Crystal record: Re3Al5 (Cmmm)

Re3Al5 was derived from Mn3Al5 (Cmmm) by replacing Mn by Re.

How was it computed?
The geometry is from PBEsol (VASP, 500 eV cutoff) under symmetry constraints. Values from the machine-learned potential SevenNet-0 follow a separate relaxation.

Computing times, on virtual CPUs of a shared Intel Xeon server
Method | k-points | One run
PBEsol (VASP) | 8×4×4 | 2.6 min on 4 CPUs
r2SCAN (VASP) | 8×4×4 | 6.8 min on 4 CPUs
SevenNet-0 | n/a | under 1 s on 1 CPU
One run is the wall time to compute the 16-atom cell from scratch, at fixed geometry with those k-points, plus any analysis of its bands, orbitals and charges, which differs between methods.

A machine-learned potential finds that this structure, once disturbed, distorts and gains at least 19 meV per atom. The density of states is a broadened average over interpolated bands, and can be 20% or more from the value at the Fermi level itself.

Where are the atoms?
{"space_group": "Cmmm (No. 65)", "abc_angstrom": [7.47, 7.772, 3.943], "angles": [90, 90, 90], "sites": [["Al", "2b", 0, 0.5, 0], ["Al", "4e", 0.25, 0.25, 0], ["Al", "4j", 0, 0.2315, 0.5], ["Re", "2a", 0, 0, 0], ["Re", "4h", 0.276, 0, 0.5]]}

What does the calculation predict?
Method | Formation energy (eV/atom) | Volume per atom (Å³) | Density of states within 0.4 eV of E_F (states/eV per atom)
PBEsol | −0.068 | 14.31 | 0.77
SevenNet-0 | −0.311 | 14.57 | n/a

It has no band gap in PBEsol, and the states at the Fermi level are mainly Re d.

What is known of its stability?
At 0 K, SevenNet-0 finds it unstable, with imaginary vibration at the zone centre (down to 77i cm⁻¹).